Relaxed structures: SrSiO3

In SrSiO3, one Sr atom in 8 was replaced by K, Y or Ag. All runs used one cell of 40 atoms, in which the atoms and the lattice relaxed.

SrSiO3 (Pm-3m), relaxed in rev-vdW-DF2 (CP2K):
{"group": "Pm-3m", "cell": {"a": 3.691}, "sites": [["O", "3c", 0, 0.5, 0.5], ["Si", "1b", 0.5, 0.5, 0.5], ["Sr", "1a", 0, 0, 0]]}

K substituting for Sr in SrSiO3 (Pm-3m), 1 in 8, relaxed in r2SCAN (our DFT code):
{"group": "Pm-3m", "cell": {"a": 7.312}, "sites": [["K", "1a", 0, 0, 0], ["O", "12i", 0, 0.2525, 0.2525], ["O", "12j", 0.25, 0.25, 0.5], ["Si", "8g", 0.2478, 0.2478, 0.2478], ["Sr", "1b", 0.5, 0.5, 0.5], ["Sr", "3c", 0, 0.5, 0.5], ["Sr", "3d", 0, 0, 0.5]]}

K substituting for Sr in SrSiO3 (Pm-3m), 1 in 8, relaxed in PBEsol (our DFT code):
{"group": "Pm-3m", "cell": {"a": 7.301}, "sites": [["K", "1a", 0, 0, 0], ["O", "12i", 0, 0.2528, 0.2528], ["O", "12j", 0.2502, 0.2502, 0.5], ["Si", "8g", 0.248, 0.248, 0.248], ["Sr", "1b", 0.5, 0.5, 0.5], ["Sr", "3c", 0, 0.5, 0.5], ["Sr", "3d", 0, 0, 0.5]]}

K substituting for Sr in SrSiO3 (Pm-3m), 1 in 8, relaxed in r2SCAN+D3(BJ)-ATM (our DFT code):
{"group": "Pm-3m", "cell": {"a": 7.296}, "sites": [["K", "1a", 0, 0, 0], ["O", "12i", 0, 0.2525, 0.2525], ["O", "12j", 0.25, 0.25, 0.5], ["Si", "8g", 0.2478, 0.2478, 0.2478], ["Sr", "1b", 0.5, 0.5, 0.5], ["Sr", "3c", 0, 0.5, 0.5], ["Sr", "3d", 0, 0, 0.5]]}

Y substituting for Sr in SrSiO3 (Pm-3m), 1 in 8, spin-polarized, relaxed in r2SCAN (our DFT code):
{"group": "Pm-3m", "cell": {"a": 7.357}, "sites": [["O", "12i", 0, 0.2441, 0.2441], ["O", "12j", 0.2488, 0.2488, 0.5], ["Si", "8g", 0.2502, 0.2502, 0.2502], ["Sr", "1b", 0.5, 0.5, 0.5], ["Sr", "3c", 0, 0.5, 0.5], ["Sr", "3d", 0, 0, 0.5], ["Y", "1a", 0, 0, 0]]}

Y substituting for Sr in SrSiO3 (Pm-3m), 1 in 8, spin-polarized, relaxed in PBEsol (our DFT code):
{"group": "Pm-3m", "cell": {"a": 7.345}, "sites": [["O", "12i", 0, 0.244, 0.244], ["O", "12j", 0.2488, 0.2488, 0.5], ["Si", "8g", 0.2502, 0.2502, 0.2502], ["Sr", "1b", 0.5, 0.5, 0.5], ["Sr", "3c", 0, 0.5, 0.5], ["Sr", "3d", 0, 0, 0.5], ["Y", "1a", 0, 0, 0]]}

Y substituting for Sr in SrSiO3 (Pm-3m), 1 in 8, spin-polarized, relaxed in r2SCAN+D3(BJ)-ATM (our DFT code):
{"group": "Pm-3m", "cell": {"a": 7.341}, "sites": [["O", "12i", 0, 0.2442, 0.2442], ["O", "12j", 0.2489, 0.2489, 0.5], ["Si", "8g", 0.2502, 0.2502, 0.2502], ["Sr", "1b", 0.5, 0.5, 0.5], ["Sr", "3c", 0, 0.5, 0.5], ["Sr", "3d", 0, 0, 0.5], ["Y", "1a", 0, 0, 0]]}

Ag substituting for Sr in SrSiO3 (Pm-3m), 1 in 8, relaxed in r2SCAN (our DFT code):
{"group": "Pm-3m", "cell": {"a": 7.302}, "sites": [["Ag", "1a", 0, 0, 0], ["O", "12i", 0, 0.2512, 0.2512], ["O", "12j", 0.2496, 0.2496, 0.5], ["Si", "8g", 0.2476, 0.2476, 0.2476], ["Sr", "1b", 0.5, 0.5, 0.5], ["Sr", "3c", 0, 0.5, 0.5], ["Sr", "3d", 0, 0, 0.5]]}

Ag substituting for Sr in SrSiO3 (Pm-3m), 1 in 8, relaxed in PBEsol (our DFT code):
{"group": "Pm-3m", "cell": {"a": 7.291}, "sites": [["Ag", "1a", 0, 0, 0], ["O", "12i", 0, 0.2516, 0.2516], ["O", "12j", 0.2498, 0.2498, 0.5], ["Si", "8g", 0.2477, 0.2477, 0.2477], ["Sr", "1b", 0.5, 0.5, 0.5], ["Sr", "3c", 0, 0.5, 0.5], ["Sr", "3d", 0, 0, 0.5]]}

Ag substituting for Sr in SrSiO3 (Pm-3m), 1 in 8, relaxed in r2SCAN+D3(BJ)-ATM (our DFT code):
{"group": "Pm-3m", "cell": {"a": 7.286}, "sites": [["Ag", "1a", 0, 0, 0], ["O", "12i", 0, 0.2511, 0.2511], ["O", "12j", 0.2496, 0.2496, 0.5], ["Si", "8g", 0.2476, 0.2476, 0.2476], ["Sr", "1b", 0.5, 0.5, 0.5], ["Sr", "3c", 0, 0.5, 0.5], ["Sr", "3d", 0, 0, 0.5]]}

Ag substituting for Sr in SrSiO3 (Pm-3m), 1 in 8, relaxed in rev-vdW-DF2 (CP2K):
{"group": "Pm-3m", "cell": {"a": 7.369}, "sites": [["Ag", "1a", 0, 0, 0], ["O", "12i", 0, 0.2516, 0.2516], ["O", "12j", 0.2498, 0.2498, 0.5], ["Si", "8g", 0.2476, 0.2476, 0.2476], ["Sr", "1b", 0.5, 0.5, 0.5], ["Sr", "3c", 0, 0.5, 0.5], ["Sr", "3d", 0, 0, 0.5]]}
